Relaxed structures: MgCd3SSe3

In MgCd3SSe3, one Mg atom in 4 was replaced by Li, Be or Ga. All runs used one cell of 32 atoms, in which the atoms and the lattice relaxed.

MgCd3SSe3 (Cm), relaxed in r2SCAN (our DFT code):
{"group": "Cm", "cell": {"a": 15.707, "b": 4.269, "c": 7.369, "beta": 117.89}, "sites": [["Cd", "2a", 0.2527, 0.5, 0.419], ["Cd", "2a", 0.2542, 0, 0.9205], ["Cd", "2a", 0.4943, 0.5, 0.3198], ["Mg", "2a", 0.4982, 0, 0.8411], ["S", "2a", 0.4388, 0, 0.0982], ["Se", "2a", 0.185, 0.5, 0.0177], ["Se", "2a", 0.1855, 0, 0.518], ["Se", "2a", 0.4429, 0.5, 0.6174]]}

MgCd3SSe3 (Cm), relaxed in PBEsol (our DFT code):
{"group": "Cm", "cell": {"a": 15.602, "b": 4.24, "c": 7.319, "beta": 117.96}, "sites": [["Cd", "2a", 0.2525, 0.5, 0.0866], ["Cd", "2a", 0.2545, 0, 0.5881], ["Cd", "2a", 0.4947, 0.5, 0.6693], ["Mg", "2a", 0.4977, 0, 0.1542], ["S", "2a", 0.4386, 0, 0.7768], ["Se", "2a", 0.1855, 0.5, 0.3535], ["Se", "2a", 0.1858, 0, 0.8533], ["Se", "2a", 0.4424, 0.5, 0.2698]]}

MgCd3SSe3 (Cm), relaxed in r2SCAN+rVV10 (our DFT code):
{"group": "Cm", "cell": {"a": 15.638, "b": 4.249, "c": 7.333, "beta": 117.88}, "sites": [["Cd", "2a", 0.2528, 0.5, 0.4191], ["Cd", "2a", 0.2544, 0, 0.9205], ["Cd", "2a", 0.4941, 0.5, 0.3197], ["Mg", "2a", 0.4984, 0, 0.8412], ["S", "2a", 0.4389, 0, 0.0984], ["Se", "2a", 0.185, 0.5, 0.0176], ["Se", "2a", 0.1852, 0, 0.5177], ["Se", "2a", 0.443, 0.5, 0.6175]]}

MgCd3SSe3 (Cm), relaxed in optB88-vdW (SIESTA):
{"group": "Cm", "cell": {"a": 15.873, "b": 4.304, "c": 7.427, "beta": 117.82}, "sites": [["Cd", "2a", 0.2529, 0.5, 0.4189], ["Cd", "2a", 0.2548, 0, 0.9215], ["Cd", "2a", 0.4947, 0.5, 0.3202], ["Mg", "2a", 0.4981, 0, 0.8405], ["S", "2a", 0.4388, 0, 0.0981], ["Se", "2a", 0.1842, 0.5, 0.0166], ["Se", "2a", 0.1853, 0, 0.5181], ["Se", "2a", 0.443, 0.5, 0.6179]]}

Li substituting for Mg in MgCd3SSe3 (Cm), 1 in 4, relaxed in r2SCAN (our DFT code):
32
Lattice="-3.4386 -4.2385 6.4774 3.4386 -4.2385 -6.4774 12.3185 -4.2385 6.5393" pbc="T T T"
Cd 5.48 -4.239 -2.63
Cd 8.895 -6.319 -2.168
Se 3.425 -4.239 -0.945
Cd 11.539 -8.477 0.599
Cd 3.754 -6.358 0.614
Cd 3.754 -2.119 0.614
Mg 7.274 -8.477 1.044
Li 7.334 -4.239 0.997
Se 13.905 -8.477 1.791
Se 6.079 -6.326 1.756
Se 9.565 -8.477 2.338
Se 1.697 -6.357 2.284
Se 1.697 -2.12 2.284
Cd 2.02 -4.239 3.844
Cd 9.874 -10.626 3.859
Cd 9.874 -6.328 3.859
Cd 5.456 -6.397 4.309
Cd 13.378 -8.477 4.401
S 12.108 -10.594 5.114
S 4.226 -8.477 5.068
S 12.108 -6.36 5.114
S 4.246 -4.238 5.073
Se -0.017 -4.239 5.537
Se 7.846 -10.585 5.559
Se 7.846 -6.369 5.559
Cd 8.102 -8.477 7.125
Mg 11.755 -10.598 7.553
Mg 11.755 -6.356 7.553
Se 2.64 -6.39 8.234
Se 10.483 -8.477 8.277
Se 6.106 -8.477 8.801
Cd 9.931 -8.477 10.878

Li substituting for Mg in MgCd3SSe3 (Cm), 1 in 4, relaxed in PBEsol (our DFT code):
32
Lattice="-3.4073 -4.2032 6.4357 3.4073 -4.2032 -6.4357 12.215 -4.2032 6.5019" pbc="T T T"
Cd 5.436 -4.203 -2.613
Cd 8.822 -6.266 -2.153
Se 3.399 -4.203 -0.938
Cd 11.429 -8.406 0.599
Cd 3.726 -6.302 0.615
Cd 3.726 -2.104 0.615
Mg 7.199 -8.406 1.036
Li 7.275 -4.203 0.971
Se 13.768 -8.406 1.791
Se 6.031 -6.249 1.752
Se 9.482 -8.406 2.335
Se 1.691 -6.303 2.275
Se 1.691 -2.103 2.275
Cd 9.792 -10.54 3.839
Cd 9.792 -6.272 3.839
Cd 2.009 -4.203 3.823
Cd 5.415 -6.344 4.283
Cd 13.269 -8.406 4.379
S 4.196 -8.406 5.032
S 4.218 -4.203 5.03
S 12.01 -10.507 5.069
S 12.01 -6.306 5.069
Se 7.78 -10.494 5.529
Se 7.78 -6.319 5.529
Se -0.007 -4.203 5.51
Cd 8.024 -8.406 7.092
Mg 11.654 -10.51 7.502
Mg 11.654 -6.303 7.502
Se 10.379 -8.406 8.239
Se 2.623 -6.36 8.188
Se 6.037 -8.406 8.748
Cd 9.859 -8.406 10.82

Li substituting for Mg in MgCd3SSe3 (Cm), 1 in 4, relaxed in r2SCAN+rVV10 (our DFT code):
32
Lattice="-3.4233 -4.2097 6.4513 3.4233 -4.2097 -6.4513 12.2667 -4.2097 6.5147" pbc="T T T"
Cd 5.459 -4.21 -2.616
Cd 8.857 -6.275 -2.162
Se 3.407 -4.21 -0.946
Cd 11.488 -8.419 0.598
Cd 3.744 -6.312 0.614
Cd 3.744 -2.107 0.614
Mg 7.245 -8.419 1.041
Li 7.305 -4.21 0.989
Se 6.06 -6.273 1.75
Se 13.841 -8.419 1.787
Se 9.523 -8.419 2.33
Se 1.692 -6.314 2.272
Se 1.692 -2.105 2.272
Cd 9.832 -10.557 3.846
Cd 9.832 -6.282 3.846
Cd 2.016 -4.21 3.832
Cd 5.434 -6.354 4.289
Cd 13.318 -8.419 4.382
S 12.053 -10.523 5.096
S 4.208 -8.419 5.059
S 12.053 -6.316 5.096
S 4.23 -4.21 5.055
Se 7.81 -10.511 5.534
Se 7.81 -6.328 5.534
Se -0.014 -4.21 5.514
Cd 8.066 -8.419 7.103
Mg 11.707 -10.526 7.526
Mg 11.707 -6.313 7.526
Se 10.436 -8.419 8.248
Se 2.637 -6.356 8.201
Se 6.067 -8.419 8.759
Cd 9.892 -8.419 10.837

Li substituting for Mg in MgCd3SSe3 (Cm), 1 in 4, relaxed in HSE06 (our DFT code):
32
Lattice="-3.4428 -4.2484 6.4817 3.4428 -4.2484 -6.4817 12.3371 -4.2484 6.5455" pbc="T T T"
Cd 5.481 -4.248 -2.631
Cd 8.908 -6.334 -2.16
Se 3.431 -4.248 -0.94
Cd 11.563 -8.497 0.6
Cd 3.756 -6.373 0.618
Cd 3.756 -2.124 0.618
Mg 7.281 -8.497 1.045
Li 7.347 -4.248 0.996
Se 13.929 -8.497 1.793
Se 6.082 -6.343 1.764
Se 9.579 -8.497 2.338
Se 1.699 -6.372 2.288
Se 1.699 -2.125 2.288
Cd 2.015 -4.248 3.848
Cd 9.889 -10.65 3.857
Cd 9.889 -6.344 3.857
Cd 5.465 -6.411 4.322
Cd 13.403 -8.497 4.408
S 12.127 -10.619 5.111
S 4.229 -8.497 5.068
S 12.127 -6.375 5.111
S 4.246 -4.248 5.076
Se -0.015 -4.248 5.547
Se 7.858 -10.611 5.567
Se 7.858 -6.382 5.567
Cd 8.124 -8.497 7.127
Mg 11.776 -10.622 7.553
Mg 11.776 -6.371 7.553
Se 2.639 -6.403 8.245
Se 10.502 -8.497 8.282
Se 6.118 -8.497 8.805
Cd 9.952 -8.497 10.889

Be substituting for Mg in MgCd3SSe3 (Cm), 1 in 4, relaxed in r2SCAN (our DFT code):
32
Lattice="-3.4394 -4.2348 6.4328 3.4394 -4.2348 -6.4328 12.2012 -4.2348 6.4313" pbc="T T T"
Cd 5.419 -4.235 -2.533
Cd 8.86 -6.357 -2.127
Se 3.333 -4.235 -0.952
Cd 11.477 -8.47 0.535
Cd 3.748 -6.3 0.593
Cd 3.748 -2.169 0.593
Mg 7.251 -8.47 0.989
Be 7.282 -4.235 0.977
Se 13.826 -8.47 1.714
Se 6.145 -6.172 1.683
Se 9.497 -8.47 2.248
Se 1.719 -6.392 2.276
Se 1.719 -2.078 2.276
Cd 9.728 -10.639 3.714
Cd 9.728 -6.3 3.714
Cd 1.917 -4.235 3.758
Cd 13.171 -8.47 4.279
Cd 5.42 -6.347 4.306
S 11.956 -10.614 4.982
S 11.956 -6.325 4.982
S 4.155 -4.235 4.995
S 4.168 -8.47 5.255
Se 7.784 -10.576 5.473
Se 7.784 -6.363 5.473
Se 0.008 -4.235 5.56
Cd 7.997 -8.47 7.013
Mg 11.657 -10.59 7.43
Mg 11.657 -6.349 7.43
Se 2.706 -6.532 8.115
Se 10.377 -8.47 8.165
Se 5.847 -8.47 8.547
Cd 9.866 -8.47 10.776

Be substituting for Mg in MgCd3SSe3 (Cm), 1 in 4, relaxed in PBEsol (our DFT code):
32
Lattice="-3.408 -4.2056 6.3851 3.408 -4.2056 -6.3851 12.1022 -4.2056 6.3903" pbc="T T T"
Cd 5.381 -4.206 -2.503
Cd 8.784 -6.314 -2.102
Se 3.303 -4.206 -0.941
Cd 11.377 -8.411 0.534
Cd 3.722 -6.254 0.594
Cd 3.722 -2.157 0.594
Mg 7.176 -8.411 0.977
Be 7.214 -4.206 0.974
Se 13.7 -8.411 1.714
Se 6.095 -6.117 1.682
Se 9.417 -8.411 2.239
Se 1.715 -6.354 2.267
Se 1.715 -2.057 2.267
Cd 9.65 -10.567 3.686
Cd 9.65 -6.256 3.686
Cd 1.898 -4.206 3.726
Cd 13.062 -8.411 4.256
Cd 5.376 -6.303 4.283
S 11.861 -10.542 4.932
S 11.861 -6.28 4.932
S 4.121 -4.206 4.942
S 4.142 -8.411 5.218
Se 7.724 -10.502 5.437
Se 7.724 -6.32 5.437
Se 0.015 -4.206 5.528
Cd 7.932 -8.411 6.968
Mg 11.563 -10.516 7.374
Mg 11.563 -6.306 7.374
Se 10.284 -8.411 8.121
Se 2.687 -6.5 8.067
Se 5.798 -8.411 8.488
Cd 9.792 -8.411 10.71

Be substituting for Mg in MgCd3SSe3 (Cm), 1 in 4, relaxed in r2SCAN+rVV10 (our DFT code):
32
Lattice="-3.4221 -4.2138 6.3989 3.4221 -4.2138 -6.3989 12.1507 -4.2138 6.4034" pbc="T T T"
Cd 5.396 -4.214 -2.511
Cd 8.816 -6.322 -2.117
Se 3.308 -4.214 -0.95
Cd 11.426 -8.428 0.534
Cd 3.736 -6.265 0.594
Cd 3.736 -2.163 0.594
Mg 7.218 -8.428 0.987
Be 7.252 -4.214 0.977
Se 13.766 -8.428 1.708
Se 6.123 -6.14 1.677
Se 9.455 -8.428 2.242
Se 1.713 -6.364 2.265
Se 1.713 -2.064 2.265
Cd 9.689 -10.589 3.699
Cd 9.689 -6.266 3.699
Cd 1.91 -4.214 3.739
Cd 13.105 -8.428 4.257
Cd 5.393 -6.319 4.282
S 11.905 -10.564 4.96
S 11.905 -6.291 4.96
S 4.139 -4.214 4.968
S 4.152 -8.428 5.23
Se 7.748 -10.521 5.446
Se 7.748 -6.334 5.446
Se 0.012 -4.214 5.537
Cd 7.971 -8.428 6.986
Mg 11.612 -10.538 7.398
Mg 11.612 -6.317 7.398
Se 10.339 -8.428 8.131
Se 2.701 -6.502 8.076
Se 5.825 -8.428 8.504
Cd 9.832 -8.428 10.728

Be substituting for Mg in MgCd3SSe3 (Cm), 1 in 4, relaxed in HSE06 (our DFT code):
32
Lattice="-3.4431 -4.2405 6.443 3.4431 -4.2405 -6.443 12.2082 -4.2405 6.4382" pbc="T T T"
Cd 5.422 -4.241 -2.543
Cd 8.872 -6.371 -2.124
Se 3.345 -4.241 -0.949
Cd 11.487 -8.481 0.538
Cd 3.749 -6.312 0.594
Cd 3.749 -2.169 0.594
Mg 7.253 -8.481 0.984
Be 7.285 -4.241 0.973
Se 13.836 -8.481 1.718
Se 6.149 -6.176 1.685
Se 9.501 -8.481 2.247
Se 1.72 -6.399 2.278
Se 1.72 -2.082 2.278
Cd 9.729 -10.65 3.714
Cd 9.729 -6.312 3.714
Cd 1.914 -4.241 3.762
Cd 13.19 -8.481 4.29
Cd 5.429 -6.351 4.319
S 11.963 -10.627 4.983
S 11.963 -6.336 4.983
S 4.156 -4.241 5
S 4.17 -8.481 5.263
Se 7.793 -10.593 5.483
Se 7.793 -6.369 5.483
Se 0.008 -4.241 5.568
Cd 7.996 -8.481 7.018
Mg 11.66 -10.604 7.433
Mg 11.66 -6.358 7.433
Se 2.706 -6.545 8.128
Se 10.378 -8.481 8.175
Se 5.847 -8.481 8.558
Cd 9.868 -8.481 10.789

Ga substituting for Mg in MgCd3SSe3 (Cm), 1 in 4, relaxed in r2SCAN (our DFT code):
32
Lattice="-3.4733 -4.2648 6.5319 3.4733 -4.2648 -6.5319 12.2755 -4.2648 6.5059" pbc="T T T"
Cd 5.432 -4.265 -2.718
Cd 8.934 -6.406 -2.163
Se 3.442 -4.265 -0.981
Cd 11.568 -8.53 0.554
Cd 3.678 -6.387 0.551
Cd 3.678 -2.143 0.551
Mg 7.321 -8.53 0.999
Ga 7.308 -4.265 0.986
Se 13.925 -8.53 1.741
Se 6.061 -6.355 1.745
Se 9.568 -8.53 2.278
Se 1.695 -6.391 2.284
Se 1.695 -2.138 2.284
Cd 9.834 -10.659 3.826
Cd 9.834 -6.4 3.826
Cd 1.952 -4.265 3.832
Cd 13.333 -8.53 4.348
Cd 5.461 -6.389 4.369
S 12.073 -10.663 5.071
S 4.2 -8.53 5.116
S 12.073 -6.396 5.071
S 4.192 -4.265 5.089
Se 7.835 -10.667 5.552
Se 7.835 -6.392 5.552
Se -0.032 -4.265 5.573
Cd 8.081 -8.53 7.068
Mg 11.704 -10.658 7.52
Mg 11.704 -6.401 7.52
Se 10.434 -8.53 8.271
Se 2.587 -6.44 8.277
Se 6.051 -8.53 8.786
Cd 9.865 -8.53 10.883

Ga substituting for Mg in MgCd3SSe3 (Cm), 1 in 4, relaxed in PBEsol (our DFT code):
32
Lattice="-3.4476 -4.2379 6.4853 3.4476 -4.2379 -6.4853 12.1716 -4.2379 6.4526" pbc="T T T"
Cd 5.389 -4.238 -2.682
Cd 8.863 -6.369 -2.14
Se 3.405 -4.238 -0.974
Cd 11.479 -8.476 0.545
Cd 3.646 -6.342 0.544
Cd 3.646 -2.134 0.544
Mg 7.261 -8.476 0.975
Ga 7.239 -4.238 0.982
Se 13.805 -8.476 1.733
Se 6.01 -6.306 1.739
Se 9.496 -8.476 2.256
Se 1.693 -6.359 2.278
Se 1.693 -2.116 2.278
Cd 9.745 -10.591 3.785
Cd 9.745 -6.361 3.785
Cd 1.929 -4.238 3.795
Cd 13.208 -8.476 4.311
Cd 5.416 -6.345 4.345
S 11.969 -10.6 5.005
S 11.969 -6.352 5.005
S 4.157 -4.238 5.026
S 4.171 -8.476 5.09
Se 7.772 -10.602 5.509
Se 7.772 -6.35 5.509
Se -0.026 -4.238 5.54
Cd 8.012 -8.476 7.006
Mg 11.604 -10.591 7.449
Mg 11.604 -6.36 7.449
Se 10.334 -8.476 8.216
Se 2.562 -6.408 8.224
Se 5.991 -8.476 8.709
Cd 9.786 -8.476 10.808

Ga substituting for Mg in MgCd3SSe3 (Cm), 1 in 4, relaxed in r2SCAN+rVV10 (our DFT code):
32
Lattice="-3.457 -4.2432 6.5003 3.457 -4.2432 -6.5003 12.2179 -4.2432 6.4745" pbc="T T T"
Cd 5.411 -4.243 -2.702
Cd 8.888 -6.373 -2.155
Se 3.425 -4.243 -0.979
Cd 3.663 -6.353 0.549
Cd 3.663 -2.133 0.549
Cd 11.516 -8.486 0.552
Mg 7.286 -8.486 0.995
Ga 7.275 -4.243 0.983
Se 13.861 -8.486 1.734
Se 6.036 -6.32 1.737
Se 9.523 -8.486 2.266
Se 1.688 -6.36 2.274
Se 1.688 -2.127 2.274
Cd 9.788 -10.605 3.807
Cd 9.788 -6.368 3.807
Cd 1.942 -4.243 3.814
Cd 13.267 -8.486 4.326
Cd 5.431 -6.356 4.346
S 12.016 -10.609 5.046
S 12.016 -6.364 5.046
S 4.181 -8.486 5.098
S 4.171 -4.243 5.063
Se 7.795 -10.614 5.522
Se 7.795 -6.359 5.522
Se -0.034 -4.243 5.546
Cd 8.043 -8.486 7.032
Mg 11.65 -10.604 7.484
Mg 11.65 -6.369 7.484
Se 10.384 -8.486 8.232
Se 2.579 -6.41 8.237
Se 6.021 -8.486 8.741
Cd 9.817 -8.486 10.83

Ga substituting for Mg in MgCd3SSe3 (Cm), 1 in 4, relaxed in optB88-vdW (SIESTA):
32
Lattice="-3.499 -4.3033 6.5886 3.499 -4.3033 -6.5886 12.4413 -4.3033 6.6023" pbc="T T T"
Cd 5.491 -4.303 -2.744
Cd 9.045 -6.467 -2.157
Se 3.483 -4.303 -0.985
Cd 11.712 -8.607 0.593
Cd 3.714 -6.453 0.56
Cd 3.714 -2.153 0.56
Mg 7.413 -8.607 1.036
Ga 7.406 -4.303 1.02
Se 14.099 -8.607 1.791
Se 6.107 -6.451 1.783
Se 9.682 -8.607 2.325
Se 1.703 -6.444 2.304
Se 1.703 -2.162 2.304
Cd 9.981 -10.746 3.903
Cd 9.981 -6.467 3.903
Cd 2 -4.303 3.874
Cd 13.521 -8.607 4.429
Cd 5.546 -6.443 4.431
S 4.259 -8.607 5.116
S 12.24 -10.755 5.158
S 12.24 -6.458 5.158
S 4.254 -4.303 5.155
Se 7.943 -10.762 5.629
Se 7.943 -6.451 5.629
Se -0.028 -4.303 5.608
Cd 8.205 -8.607 7.168
Mg 11.862 -10.755 7.628
Mg 11.862 -6.458 7.628
Se 10.589 -8.607 8.375
Se 2.608 -6.459 8.372
Se 6.185 -8.607 8.926
Cd 10.01 -8.607 11.011
